Crystal record: Ru2Ni6SiGe3 (Pm)

This crystal was modelled from RuNi3Ge2 (Pmc21) by replacing 25% of the Ge by Si in an ordered pattern.

Structure relaxed by r2SCAN in the program VASP. Relaxed separately: PBEsol (VASP) and the machine-learned potential PET-OMat-S.

Computing times, on virtual CPUs of a shared Intel Xeon server
Method | k-points | One run
r2SCAN (VASP) | 9×5×6 | 4.9 min on 16 CPUs
PBEsol (VASP) | 9×5×6 | 3.2 min on 6 CPUs
PET-OMat-S | n/a | under 1 s on 1 CPU
One run is the wall time to compute the 12-atom cell from scratch, at fixed geometry with those k-points, plus any analysis of its bands, orbitals and charges, which differs between methods.

The properties listed below are for a state with no moment on Ni. The density of states is a broadened average over interpolated bands, and can be 20% or more from the value at the Fermi level itself.

The crystal is monoclinic (Pm). Its primitive cell in POSCAR format:
Ru2Ni6SiGe3
1.0
3.6725 0 0
0 7.0677 0.0187
0 0.0136 5.5937
Ni Si Ge Ru
6 1 3 2
Direct
0 0.0742 0.0058
0 0.9369 0.4997
0 0.3057 0.6002
0 0.6894 0.1084
0.5 0.1896 0.3058
0.5 0.8127 0.8091
0 0.3714 0.2027
0 0.6298 0.7
0.5 0.1259 0.7187
0.5 0.8742 0.2193
0.5 0.4351 0.9297
0.5 0.5551 0.4185

Method | Formation energy (eV/atom) | Volume per atom (Å³) | Bulk modulus (GPa) | Density of states within 0.4 eV of E_F (states/eV per atom)
r2SCAN | −0.333 | 12.10 | n/a | 0.62
PBEsol | −0.394 | 11.96 | n/a | 0.63
PET-OMat-S | −0.325 | 12.38 | 186 | n/a

It has no band gap in r2SCAN, and the states at the Fermi level are mainly Ni d and Ru d.

At 0 K, PET-OMat-S finds no imaginary vibration in a supercell of 48 atoms. Its r2SCAN energy of mixing from RuNi3Ge2 and RuNi3Si2 in the Pmc21 structure is −6 meV/atom.